Magnetic moments of BiMn5Ni2O12 (Cm)

The starting structure is that of BiMn7O12 (Cm), with the Mn on one of its sites replaced by Ni.

Method
VASP relaxed the atoms and the lattice in PBE+U, with PBE PAW potentials (O, Mn_pv, Ni_pv, Bi), a 520 eV cutoff, Gaussian smearing of 0.05 eV, U = 3.9 eV on Mn d, U = 6.2 eV on Ni d and 4×4×4 k-points along the computed cell's own vectors. r2SCAN was run once at that geometry, with no U, from the same starting spins. The spins are collinear and spin–orbit coupling is left out, so no moment has an orbital part. An atom's moment is the part within a sphere round it, so the atoms' moments needn't add up to the cell's. In a test, such moments on V to Ni lay typically 0.2 to 0.4 μB from measured ordered moments. In a test, a search of spin orders like the one below ended with antiparallel spins for three in four known antiferromagnets, and with parallel ones for seven in eight ferromagnets.

Computing times, on virtual CPUs of a shared server
Method | k-points | Work | Runs | Total CPU time
PBE+U (VASP) | 4×4×4 | 1 cell of 20 atoms, relaxed | 12 | 5.7 h
r2SCAN (VASP) | 4×4×4 | 1 cell of 20 atoms, fixed geometry | 1 | 40 min
A total includes any relaxation, mostly from another method's geometry, and further runs for band edges, spin states, other properties or references, whose cells and meshes can differ.

In a metal, r2SCAN tends to overstate moments. The PBE+U formation energy is against the pure elements, each relaxed by the same method but with no U on Mn or Ni. It includes the fitted corrections of Wang et al. (2021) that the Materials Project uses: −0.687 eV for each O, −1.668 eV for each Mn and −2.541 eV for each Ni. In a test on known compounds, such values lay typically 0.05 eV per atom from measured enthalpies, and over 0.18 in one case of ten. It doesn't show whether the crystal is stable against other compounds.

Structure
The crystal is monoclinic (Cm). Its 20-atom cell in extended XYZ format, in Å:
20
Lattice="5.2941 -3.7085 -0.0115 5.2941 3.7085 -0.0115 -5.2928 0 5.3635" pbc="T T T"
O -2.492 0 4.568
O 6.014 0 2.78
O 8.046 0 0.661
O -0.655 0 2.498
O 0.842 1.396 4.322
O 0.842 -1.396 4.322
O 3.729 1.301 3.643
O 3.729 -1.301 3.643
O 4.409 -1.437 0.992
O 4.409 1.437 0.992
O 1.628 -1.362 1.753
O 1.628 1.362 1.753
Mn -2.615 0 2.656
Mn -0.146 0 5.255
Mn 2.628 0 2.693
Mn 5.324 1.84 2.647
Mn 5.324 -1.84 2.647
Ni 2.56 1.9 5.331
Ni 2.56 -1.9 5.331
Bi 4.967 0 5.327

Spin moments in μB, in the same order of atoms:
PBE+U: −0.01 −0.11 −0.01 −0.12 −0.04 −0.04 −0.04 −0.04 −0.04 −0.04 −0.04 −0.04 3.95 3.95 3.95 3.29 3.29 1.75 1.75 0.06
r2SCAN: 0.08 −0.03 0.05 −0.04 0.04 0.04 0.03 0.03 0.04 0.04 0.06 0.06 3.82 3.81 3.82 3.09 3.09 1.59 1.59 0.05

Results
Property | Method and value
Net spin moment of the 20-atom cell | PBE+U gives 22.00 μB, r2SCAN gives 21.99 μB
Formation energy | PBE+U gives −1.746 eV/atom
Volume | PBE+U gives 10.51 Å³ per atom

In PBE+U the state given has parallel spins, and no gap or one of under 0.1 eV. Its spins started with sizes of 5 μB on Mn and 1 μB on Ni. The crystal was first relaxed from a start with parallel spins, and two other patterns of signs were then tried at that geometry. The first state is the one given. The nearest other had antiparallel spins that don't cancel, with a net moment of 2.00 μB for this cell, and lay 37 meV per atom of Mn or Ni above it. An order that wasn't tried may lie lower. The relaxation kept the symmetry of the atoms and their starting spins. Any distortions of under 0.02 Å were then averaged out.